Relaxed structures: Na2Hf2O5

A uniaxial stress strained Na2Hf2O5 along [100]. Positive strain is tensile. The atoms and the rest of the lattice relaxed, so that the only stress is the imposed one.

Na2Hf2O5 (C2/m), relaxed in SOGGA (VASP):
{"group": "C2/m", "cell": {"a": 12.503, "b": 3.842, "c": 6.103, "beta": 94.01}, "sites": [["Hf", "4i", 0.1474, 0, 0.9063], ["Na", "4i", 0.1479, 0.5, 0.4071], ["O", "2a", 0, 0, 0], ["O", "4i", 0.15, 0, 0.5999], ["O", "4i", 0.1809, 0.5, 0.0134]]}

Na2Hf2O5 (C2/m), -0.75% uniaxial strain along [100], relaxed in r2SCAN (our DFT code):
{"group": "C2/m", "cell": {"a": 12.522, "b": 3.874, "c": 6.058, "beta": 94.49}, "sites": [["Hf", "4i", 0.1468, 0, 0.9035], ["Na", "4i", 0.1469, 0.5, 0.4041], ["O", "2a", 0, 0, 0], ["O", "4i", 0.1493, 0, 0.5945], ["O", "4i", 0.1806, 0.5, 0.0114]]}

Na2Hf2O5 (C2/m), -0.75% uniaxial strain along [100], relaxed in PBEsol (our DFT code):
{"group": "C2/m", "cell": {"a": 12.507, "b": 3.858, "c": 6.11, "beta": 94.01}, "sites": [["Hf", "4i", 0.1472, 0, 0.9049], ["Na", "4i", 0.1477, 0.5, 0.4071], ["O", "2a", 0, 0, 0], ["O", "4i", 0.1498, 0, 0.5982], ["O", "4i", 0.1805, 0.5, 0.0127]]}

Na2Hf2O5 (C2/m), -0.75% uniaxial strain along [100], relaxed in SOGGA (VASP):
{"group": "C2/m", "cell": {"a": 12.407, "b": 3.859, "c": 6.081, "beta": 94.85}, "sites": [["Hf", "4i", 0.1473, 0, 0.9033], ["Na", "4i", 0.146, 0.5, 0.4035], ["O", "2a", 0, 0, 0], ["O", "4i", 0.1487, 0, 0.5956], ["O", "4i", 0.1806, 0.5, 0.0089]]}

Na2Hf2O5 (C2/m), +0.75% uniaxial strain along [100], relaxed in r2SCAN (our DFT code):
{"group": "C2/m", "cell": {"a": 12.71, "b": 3.842, "c": 6.097, "beta": 92.99}, "sites": [["Hf", "4i", 0.1469, 0, 0.9091], ["Na", "4i", 0.1503, 0.5, 0.4105], ["O", "2a", 0, 0, 0], ["O", "4i", 0.1516, 0, 0.6023], ["O", "4i", 0.181, 0.5, 0.0195]]}

Na2Hf2O5 (C2/m), +0.75% uniaxial strain along [100], relaxed in PBEsol (our DFT code):
{"group": "C2/m", "cell": {"a": 12.696, "b": 3.829, "c": 6.138, "beta": 92.61}, "sites": [["Hf", "4i", 0.1472, 0, 0.9103], ["Na", "4i", 0.1508, 0.5, 0.4127], ["O", "2a", 0, 0, 0], ["O", "4i", 0.1519, 0, 0.6052], ["O", "4i", 0.181, 0.5, 0.0205]]}

Na2Hf2O5 (C2/m), +0.75% uniaxial strain along [100], relaxed in SOGGA (VASP):
{"group": "C2/m", "cell": {"a": 12.592, "b": 3.828, "c": 6.114, "beta": 93.43}, "sites": [["Hf", "4i", 0.1473, 0, 0.9086], ["Na", "4i", 0.1494, 0.5, 0.4094], ["O", "2a", 0, 0, 0], ["O", "4i", 0.1508, 0, 0.6029], ["O", "4i", 0.1812, 0.5, 0.017]]}

Na2Hf2O5 (C2/m), +1.5% uniaxial strain along [100], relaxed in r2SCAN (our DFT code):
{"group": "C2/m", "cell": {"a": 12.805, "b": 3.826, "c": 6.119, "beta": 92.18}, "sites": [["Hf", "4i", 0.1469, 0, 0.9121], ["Na", "4i", 0.1519, 0.5, 0.4139], ["O", "2a", 0, 0, 0], ["O", "4i", 0.1528, 0, 0.6064], ["O", "4i", 0.1812, 0.5, 0.0236]]}

Na2Hf2O5 (C2/m), +1.5% uniaxial strain along [100], relaxed in PBEsol (our DFT code):
{"group": "C2/m", "cell": {"a": 12.792, "b": 3.813, "c": 6.16, "beta": 91.73}, "sites": [["Hf", "4i", 0.1472, 0, 0.9132], ["Na", "4i", 0.1521, 0.5, 0.4164], ["O", "2a", 0, 0, 0], ["O", "4i", 0.1531, 0, 0.6093], ["O", "4i", 0.1811, 0.5, 0.0247]]}

Na2Hf2O5 (C2/m), +1.5% uniaxial strain along [100], relaxed in SOGGA (VASP):
{"group": "C2/m", "cell": {"a": 12.685, "b": 3.813, "c": 6.13, "beta": 92.69}, "sites": [["Hf", "4i", 0.1473, 0, 0.9113], ["Na", "4i", 0.1505, 0.5, 0.4123], ["O", "2a", 0, 0, 0], ["O", "4i", 0.1518, 0, 0.6065], ["O", "4i", 0.1814, 0.5, 0.021]]}

Na2Hf2O5 (C2/m), +1.5% uniaxial strain along [100], other dimensions held, relaxed in r2SCAN (our DFT code):
{"group": "C2/m", "cell": {"a": 12.805, "b": 3.858, "c": 6.078, "beta": 93.79}, "sites": [["Hf", "4i", 0.1463, 0, 0.91], ["Na", "4i", 0.151, 0.5, 0.4101], ["O", "2a", 0, 0, 0], ["O", "4i", 0.1509, 0, 0.6023], ["O", "4i", 0.1816, 0.5, 0.0181]]}

Na2Hf2O5 (C2/m), +1.5% uniaxial strain along [100], other dimensions held, relaxed in PBEsol (our DFT code):
{"group": "C2/m", "cell": {"a": 12.79, "b": 3.844, "c": 6.122, "beta": 93.39}, "sites": [["Hf", "4i", 0.1466, 0, 0.9111], ["Na", "4i", 0.1513, 0.5, 0.4125], ["O", "2a", 0, 0, 0], ["O", "4i", 0.1512, 0, 0.6054], ["O", "4i", 0.1816, 0.5, 0.0191]]}

Na2Hf2O5 (C2/m), +1.5% uniaxial strain along [100], other dimensions held, relaxed in SOGGA (VASP):
{"group": "C2/m", "cell": {"a": 12.686, "b": 3.845, "c": 6.095, "beta": 94.17}, "sites": [["Hf", "4i", 0.1468, 0, 0.9097], ["Na", "4i", 0.1496, 0.5, 0.4093], ["O", "2a", 0, 0, 0], ["O", "4i", 0.1501, 0, 0.6031], ["O", "4i", 0.1817, 0.5, 0.0156]]}

Na2Hf2O5 (C2/m), +1.5% uniaxial strain along [100], other dimensions held, relaxed in rev-vdW-DF2 (CP2K):
{"group": "C2/m", "cell": {"a": 12.681, "b": 3.873, "c": 6.083, "beta": 95.17}, "sites": [["Hf", "4i", 0.146, 0, 0.9068], ["Na", "4i", 0.1393, 0.5, 0.4023], ["O", "2a", 0, 0, 0], ["O", "4i", 0.1454, 0, 0.6], ["O", "4i", 0.1812, 0.5, 0.0137]]}
